Relaxed structures: SrBaRu2O6

Biaxial strain was applied to SrBaRu2O6 in the (001) plane. Positive strain is tensile. The atoms and the rest of the lattice relaxed, so that the only stress is the imposed one.

SrBaRu2O6 (P4/mmm), spin-polarized, unstable to distortion according to a learned potential, relaxed in PBEsol (VASP):
{"group": "P4/mmm", "cell": {"a": 3.947, "c": 7.887}, "sites": [["Ba", "1d", 0.5, 0.5, 0.5], ["O", "1a", 0, 0, 0], ["O", "1b", 0, 0, 0.5], ["O", "4i", 0, 0.5, 0.2414], ["Ru", "2g", 0, 0, 0.2479], ["Sr", "1c", 0.5, 0.5, 0]]}

SrBaRu2O6 (P4/mmm), -0.5% biaxial strain in the (001) plane, spin-polarized, relaxed in PBEsol (VASP):
{"group": "P4/mmm", "cell": {"a": 3.927, "c": 7.912}, "sites": [["Ba", "1d", 0.5, 0.5, 0.5], ["O", "1a", 0, 0, 0], ["O", "1b", 0, 0, 0.5], ["O", "4i", 0, 0.5, 0.2414], ["Ru", "2g", 0, 0, 0.2479], ["Sr", "1c", 0.5, 0.5, 0]]}

SrBaRu2O6 (P4/mmm), -1% biaxial strain in the (001) plane, spin-polarized, relaxed in PBEsol (VASP):
{"group": "P4/mmm", "cell": {"a": 3.907, "c": 7.943}, "sites": [["Ba", "1d", 0.5, 0.5, 0.5], ["O", "1a", 0, 0, 0], ["O", "1b", 0, 0, 0.5], ["O", "4i", 0, 0.5, 0.2416], ["Ru", "2g", 0, 0, 0.2479], ["Sr", "1c", 0.5, 0.5, 0]]}

SrBaRu2O6 (P4/mmm), -1.5% biaxial strain in the (001) plane, spin-polarized, relaxed in PBEsol (VASP):
{"group": "P4/mmm", "cell": {"a": 3.888, "c": 7.985}, "sites": [["Ba", "1d", 0.5, 0.5, 0.5], ["O", "1a", 0, 0, 0], ["O", "1b", 0, 0, 0.5], ["O", "4i", 0, 0.5, 0.2419], ["Ru", "2g", 0, 0, 0.2479], ["Sr", "1c", 0.5, 0.5, 0]]}

SrBaRu2O6 (P4/mmm), -1.5% biaxial strain in the (001) plane, other dimensions held, spin-polarized, relaxed in PBEsol (VASP):
{"group": "P4/mmm", "cell": {"a": 3.888, "c": 7.888}, "sites": [["Ba", "1d", 0.5, 0.5, 0.5], ["O", "1a", 0, 0, 0], ["O", "1b", 0, 0, 0.5], ["O", "4i", 0, 0.5, 0.2415], ["Ru", "2g", 0, 0, 0.248], ["Sr", "1c", 0.5, 0.5, 0]]}
